Computed properties of Ir3Pd5 (C2/c)

Ir3Pd5 was built from Ir3Rh5 (P4/mmm) by replacing Rh by Pd, then relaxing it anew from a structure of space group C2/c.

We optimised the atoms and lattice with plane-wave r2SCAN in VASP, keeping the symmetry. For comparison we relaxed it with PBEsol (VASP), the machine-learned potential PET-MAD-S 1.6 and vdW-DF2 (VASP).

Computing times, on virtual CPUs of a shared Intel Xeon server
Method | k-points | One run
r2SCAN (VASP) | 5×5×7 | 4.3 min on 8 CPUs
PBEsol (VASP) | 5×5×7 | 2.8 min on 6 CPUs
vdW-DF2 (VASP) | 5×5×7 | 3.7 min on 12 CPUs
PET-MAD-S 1.6 | n/a | under 1 s on 1 CPU
One run is the wall time to compute the 16-atom cell from scratch, at fixed geometry with those k-points, plus any analysis of its bands, orbitals and charges, which differs between methods.

vdW-DF2 is the second nonlocal van der Waals functional, made for molecules. The density of states is a broadened average over interpolated bands, and can be 20% or more from the value at the Fermi level itself.

Property | r2SCAN | PBEsol | PET-MAD-S 1.6 | vdW-DF2
Formation energy (eV/atom) | 0.162 | 0.145 | 0.143 | 0.136
Volume per atom (Å³) | 14.71 | 14.36 | 14.59 | 16.53
Bulk modulus (GPa) | n/a | n/a | 216 | n/a
Density of states within 0.4 eV of E_F (states/eV per atom) | 1.41 | 1.45 | n/a | 1.72

It has no band gap in r2SCAN, and the states at the Fermi level are mainly Pd d and Ir d.

At 0 K, PET-MAD-S 1.6 finds no imaginary vibration in a supercell of 32 atoms. In r2SCAN another structure, of space group Cmmm, lies 12 meV/atom lower.

The crystal is monoclinic (C2/c). Its primitive cell in extended XYZ format, in Å:
16
Lattice="5.2816 -4.7416 -0.0775 5.2816 4.7416 -0.0775 -2.4144 0 4.7343" pbc="T T T"
Pd 4.678 -4.361 1.106
Pd 3.471 4.361 3.473
Pd 5.385 -1.985 2.256
Pd 2.764 1.985 2.323
Pd 3.972 -1.985 -0.044
Pd 4.177 1.985 4.624
Pd 7.312 -0.384 1.04
Pd 0.836 0.384 3.54
Pd 2.044 -0.384 1.172
Pd 6.105 0.384 3.407
Ir 4.678 0.43 1.106
Ir 3.471 -0.43 3.473
Ir 4.217 -2.724 4.565
Ir 3.932 2.724 0.014
Ir 2.725 -2.724 2.382
Ir 5.424 2.724 2.198